Crystal record: NaBe2Ge2 (P4/nmm)

NaBe2Ge2 was derived from CaBe2Ge2 (P4/nmm) by replacing Ca by Na.

Method
Structure relaxed by r2SCAN in the program VASP. Relaxed separately: PBE (Quantum ESPRESSO) and the machine-learned potential PET-OMAD-S.

Computing times, on virtual CPUs of a shared server
Method | k-points | One run
r2SCAN (VASP) | 7×7×3 | not given
r2SCAN (GPAW) | 7×7×3 | 1.7 min on 2 CPUs
PBE (Quantum ESPRESSO) | 7×7×3 | not given
SCAN (GPAW) | 7×7×3 | 2.8 min on 2 CPUs
PET-OMAD-S | n/a | under 1 s on 1 CPU
One run is the wall time to compute the 10-atom cell from scratch, at fixed geometry with those k-points, plus any analysis of its bands, orbitals and charges, which differs between methods.

The density of states is a broadened average over interpolated bands, and can be 20% or more from the value at the Fermi level itself.

Structure
The crystal is tetragonal (P4/nmm). Its primitive cell in fractional coordinates:
a, b, c = 3.868, 3.868, 10.252 Å; α, β, γ = 90°, 90°, 90°
Be 0 0.5 0.8569
Be 0.5 0 0.1431
Be 0.5 0.5 0.5
Be 0 0 0.5
Na 0.5 0 0.7426
Na 0 0.5 0.2574
Ge 0.5 0.5 0
Ge 0 0 0
Ge 0.5 0 0.3655
Ge 0 0.5 0.6345

Properties
Property | Method and value
Formation energy (eV/atom) | r2SCAN gives 0.030, PBE gives 0.066, PET-OMAD-S gives 0.033
Volume per atom (Å³) | r2SCAN gives 15.34, PBE gives 15.72, PET-OMAD-S gives 15.20
Bulk modulus (GPa) | PET-OMAD-S gives 68
Density of states at E_F (states/eV per atom) | r2SCAN gives 0.24, PBE gives 0.26

It has no band gap in r2SCAN. With 10×10×4 k-points in place of 7×7×3, r2SCAN gives a density of states at E_F of 0.19 states/eV per atom.

Stability
At 0 K, PET-OMAD-S finds no imaginary vibration in a supercell of 40 atoms. In r2SCAN it is unstable against its elements.